Relaxed structures: HfRuGe

The crystal structure of HfRuGe was changed from P-62m to Pnma or Ima2. The composition was held, and the atoms and the lattice relaxed within each structure's symmetry.

HfRuGe (P-62m), unstable to distortion according to a learned potential, relaxed in r2SCAN:
{"group": "P-62m", "cell": {"a": 6.712, "c": 3.733}, "sites": [["Ge", "1a", 0, 0, 0], ["Ge", "2d", "1/3", "2/3", 0.5], ["Hf", "3f", 0, 0.415, 0], ["Ru", "3g", 0, 0.7543, 0.5]]}

HfRuGe (P-62m), unstable to distortion according to a learned potential, relaxed in PBEsol:
{"group": "P-62m", "cell": {"a": 6.673, "c": 3.717}, "sites": [["Ge", "1a", 0, 0, 0], ["Ge", "2d", "1/3", "2/3", 0.5], ["Hf", "3f", 0, 0.4152, 0], ["Ru", "3g", 0, 0.7544, 0.5]]}

HfRuGe (Pnma), relaxed in PBEsol:
{"group": "Pnma", "cell": {"a": 6.375, "b": 4.109, "c": 7.4}, "sites": [["Ge", "4c", 0.2247, 0.75, 0.6174], ["Hf", "4c", 0.0114, 0.25, 0.8054], ["Ru", "4c", 0.1598, 0.25, 0.442]]}

HfRuGe (Ima2), relaxed in PBEsol:
{"group": "Ima2", "cell": {"a": 7.412, "b": 11.524, "c": 6.695}, "sites": [["Ge", "4b", 0.25, 0.5287, 0.9114], ["Ge", "8c", 0.0056, 0.1674, 0.9205], ["Hf", "4b", 0.25, 0.1955, 0.6177], ["Hf", "4b", 0.25, 0.502, 0.5], ["Hf", "4b", 0.25, 0.7222, 0.147], ["Ru", "4a", 0, 0, 0.6641], ["Ru", "8c", 0.0313, 0.1235, 0.2947]]}
